SmCo12B6 (R-3m)

The starting structure is Materials Project mp-1105798.

VASP relaxed the atoms and the lattice in PBE, with PBE PAW potentials (B, Co, Sm_3), a 520 eV cutoff, Gaussian smearing of 0.1 eV and 5×5×5 k-points along the computed cell's own vectors. The spins are collinear and spin–orbit coupling is left out, so no moment has an orbital part. An atom's moment is the part within a sphere round it, so the atoms' moments needn't add up to the cell's. In a test, such moments on V to Ni lay typically 0.2 to 0.4 μB from measured ordered moments. In a test, a search of spin orders like the one below ended with antiparallel spins for three in four known antiferromagnets, and with parallel ones for seven in eight ferromagnets.

Computing times, on virtual CPUs of a shared Intel Xeon server
Method | k-points | Work | Runs | Total CPU time
PBE (VASP) | 5×5×5 | 1 cell of 19 atoms, relaxed | 4 | 3.3 h
A total includes any relaxation, mostly from another method's geometry, and further runs for band edges, spin states, other properties or references, whose cells and meshes can differ.

The 4f electrons of Sm are frozen in the core, as in Sm³⁺, so no computed moment includes theirs. By Hund's rules the free ion has 0.71 μB, from spin and orbit together, and a crystal's field can lower that. The PBE formation energy is against the pure elements, each relaxed by the same method, and has no fitted corrections. In a test on known compounds, such values lay typically 0.05 eV per atom from measured enthalpies, and over 0.18 in one case of ten. It doesn't show whether the crystal is stable against other compounds.

The crystal is trigonal (R-3m). Its 19-atom cell in JSON:
{"lattice_angstrom": [[4.7016, 2.7145, 2.4726], [-4.7016, 2.7145, 2.4726], [0.0, -5.4289, 2.4726]], "species": ["B", "B", "B", "B", "B", "B", "Co", "Co", "Co", "Co", "Co", "Co", "Co", "Co", "Co", "Co", "Co", "Co", "Sm"], "fractional": [[0.3254, 0.7682, 0.7682], [0.7682, 0.3254, 0.7682], [0.7682, 0.7682, 0.3254], [0.6746, 0.2318, 0.2318], [0.2318, 0.6746, 0.2318], [0.2318, 0.2318, 0.6746], [0.8671, 0.5, 0.1329], [0.1329, 0.8671, 0.5], [0.5, 0.1329, 0.8671], [0.8671, 0.1329, 0.5], [0.5, 0.8671, 0.1329], [0.1329, 0.5, 0.8671], [0.813, 0.5423, 0.5423], [0.5423, 0.813, 0.5423], [0.5423, 0.5423, 0.813], [0.187, 0.4577, 0.4577], [0.4577, 0.187, 0.4577], [0.4577, 0.4577, 0.187], [0.0, 0.0, 0.0]]}

Spin moments in μB, without the 4f electrons of Sm, in the same order of atoms:
PBE: −0.04 −0.04 −0.04 −0.04 −0.04 −0.04 0.35 0.35 0.35 0.35 0.35 0.35 0.90 0.90 0.90 0.90 0.90 0.90 −0.07

Property | Method and value
Net spin moment of the 19-atom cell, without the 4f electrons of Sm | PBE gives 7.00 μB
Formation energy | PBE gives −0.351 eV/atom
Volume | PBE gives 9.96 Å³ per atom

In PBE the state given has parallel spins, and no gap or one of under 0.1 eV. Its spins started with sizes of 2.5 μB on Co. The crystal was first relaxed from a start with parallel spins, and two other patterns of signs were then tried at that geometry. The first state is the one given. The nearest other had antiparallel spins that cancel, and lay 23 meV per atom of Co above it. An order that wasn't tried may lie lower. The relaxation kept the symmetry of the atoms and their starting spins. Any distortions of under 0.02 Å were then averaged out.